Relaxed structures: RbZn4As3

One point defect at a time was put into RbZn4As3: As vacancy (8-fold site); As vacancy (4-fold site); H interstitial. The perfect cell has 32 atoms. Its lattice was held, and the atoms relaxed.

RbZn4As3 (P4/mmm), relaxed in PBEsol (VASP):
{"group": "P4/mmm", "cell": {"a": 4.137, "c": 10.237}, "sites": [["As", "1a", 0, 0, 0], ["As", "2h", 0.5, 0.5, 0.2931], ["Rb", "1b", 0, 0, 0.5], ["Zn", "4i", 0, 0.5, 0.1578]]}

A neutral As vacancy (8-fold site) in RbZn4As3 (P4/mmm), 32-atom cell, relaxed in PBEsol (VASP):
{"group": "I4/mmm", "cell": {"a": 8.274, "c": 20.474}, "sites": [["As", "2b", 0, 0, 0.5], ["As", "4c", 0, 0.5, 0], ["As", "16m", 0.2428, 0.2428, 0.1408], ["Rb", "4d", 0, 0.5, 0.25], ["Rb", "4e", 0, 0, 0.2506], ["Zn", "16n", 0, 0.2336, 0.0675], ["Zn", "16n", 0, 0.2531, 0.4216]]}

A neutral As vacancy (4-fold site) in RbZn4As3 (P4/mmm), 32-atom cell, spin-polarized, relaxed in PBEsol (VASP):
{"group": "I4mm", "cell": {"a": 8.274, "c": 20.474}, "sites": [["As", "2a", 0, 0, 0.103], ["As", "2a", 0, 0, 0.6057], ["As", "2a", 0, 0, 0.8945], ["As", "4b", 0, 0.5, 0.1017], ["As", "4b", 0, 0.5, 0.3944], ["As", "8c", 0.2471, 0.2471, 0.2506], ["Rb", "8c", 0.246, 0.246, 0.9994], ["Zn", "8d", 0, 0.228, 0.3326], ["Zn", "8d", 0, 0.2508, 0.1705], ["Zn", "8d", 0, 0.2512, 0.8274], ["Zn", "8d", 0, 0.2548, 0.6715]]}

A neutral H interstitial in RbZn4As3 (P4/mmm), 32-atom cell, relaxed in PBEsol (VASP):
{"group": "I4mm", "cell": {"a": 8.274, "c": 20.474}, "sites": [["As", "2a", 0, 0, 0.1453], ["As", "2a", 0, 0, 0.3904], ["As", "2a", 0, 0, 0.5974], ["As", "2a", 0, 0, 0.9141], ["As", "4b", 0, 0.5, 0.1058], ["As", "4b", 0, 0.5, 0.3989], ["As", "8c", 0.2333, 0.2333, 0.7551], ["H", "2a", 0, 0, 0.0694], ["Rb", "8c", 0.2446, 0.2446, 0.5012], ["Zn", "8d", 0, 0.2399, 0.84], ["Zn", "8d", 0, 0.2417, 0.6695], ["Zn", "8d", 0, 0.2555, 0.3264], ["Zn", "8d", 0, 0.2822, 0.1888]]}
